Relaxed structures: Cu3AlS4

In Cu3AlS4, every Al atom was replaced by B or Ga. Each began in the structure of Cu3AlS4, and the atoms and the lattice relaxed within its symmetry.

Cu3AlS4 (I-42m), relaxed in LDA (GPAW):
{"group": "I-42m", "cell": {"a": 5.12, "c": 10.407}, "sites": [["Al", "2b", 0, 0, 0.5], ["Cu", "2a", 0, 0, 0], ["Cu", "4d", 0, 0.5, 0.25], ["S", "8i", 0.247, 0.247, 0.1263]]}

Cu3AlS4 (I-42m), relaxed in MS-B86bl (VASP):
{"group": "I-42m", "cell": {"a": 5.243, "c": 10.59}, "sites": [["Al", "2b", 0, 0, 0.5], ["Cu", "2a", 0, 0, 0], ["Cu", "4d", 0, 0.5, 0.25], ["S", "8i", 0.2498, 0.2498, 0.6248]]}

Cu3AlS4 (I-42m), relaxed in r2SCAN+D3(BJ)-ATM+SOC (our DFT code):
{"group": "I-42m", "cell": {"a": 5.189, "c": 10.513}, "sites": [["Al", "2b", 0, 0, 0.5], ["Cu", "2a", 0, 0, 0], ["Cu", "4d", 0, 0.5, 0.25], ["S", "8i", 0.2497, 0.2497, 0.125]]}

Cu3BS4 (I-42m), relaxed in r2SCAN+D3(BJ)-ATM+SOC (our DFT code):
{"group": "I-42m", "cell": {"a": 4.998, "c": 9.927}, "sites": [["B", "2b", 0, 0, 0.5], ["Cu", "2a", 0, 0, 0], ["Cu", "4d", 0, 0.5, 0.25], ["S", "8i", 0.2216, 0.2216, 0.6129]]}

Cu3BS4 (I-42m), relaxed in LDA (CP2K):
{"group": "I-42m", "cell": {"a": 4.939, "c": 9.852}, "sites": [["B", "2b", 0, 0, 0.5], ["Cu", "2a", 0, 0, 0], ["Cu", "4d", 0, 0.5, 0.25], ["S", "8i", 0.2226, 0.2226, 0.6132]]}

Cu3GaS4 (I-42m), relaxed in PBEsol (our DFT code):
{"group": "I-42m", "cell": {"a": 5.178, "c": 10.481}, "sites": [["Cu", "2a", 0, 0, 0], ["Cu", "4d", 0, 0.5, 0.25], ["Ga", "2b", 0, 0, 0.5], ["S", "8i", 0.2456, 0.2456, 0.127]]}

Cu3GaS4 (I-42m), relaxed in LDA (GPAW):
{"group": "I-42m", "cell": {"a": 5.14, "c": 10.392}, "sites": [["Cu", "2a", 0, 0, 0], ["Cu", "4d", 0, 0.5, 0.25], ["Ga", "2b", 0, 0, 0.5], ["S", "8i", 0.2438, 0.2438, 0.1279]]}

Cu3GaS4 (I-42m), relaxed in MS-B86bl (VASP):
{"group": "I-42m", "cell": {"a": 5.254, "c": 10.577}, "sites": [["Cu", "2a", 0, 0, 0], ["Cu", "4d", 0, 0.5, 0.25], ["Ga", "2b", 0, 0, 0.5], ["S", "8i", 0.2476, 0.2476, 0.1262]]}

Cu3GaS4 (I-42m), relaxed in r2SCAN+D3(BJ)-ATM+SOC (our DFT code):
{"group": "I-42m", "cell": {"a": 5.198, "c": 10.502}, "sites": [["Cu", "2a", 0, 0, 0], ["Cu", "4d", 0, 0.5, 0.25], ["Ga", "2b", 0, 0, 0.5], ["S", "8i", 0.2474, 0.2474, 0.1262]]}

Cu3GaS4 (I-42m), relaxed in HSE06 (our DFT code):
{"group": "I-42m", "cell": {"a": 5.233, "c": 10.647}, "sites": [["Cu", "2a", 0, 0, 0], ["Cu", "4d", 0, 0.5, 0.25], ["Ga", "2b", 0, 0, 0.5], ["S", "8i", 0.2488, 0.2488, 0.1252]]}
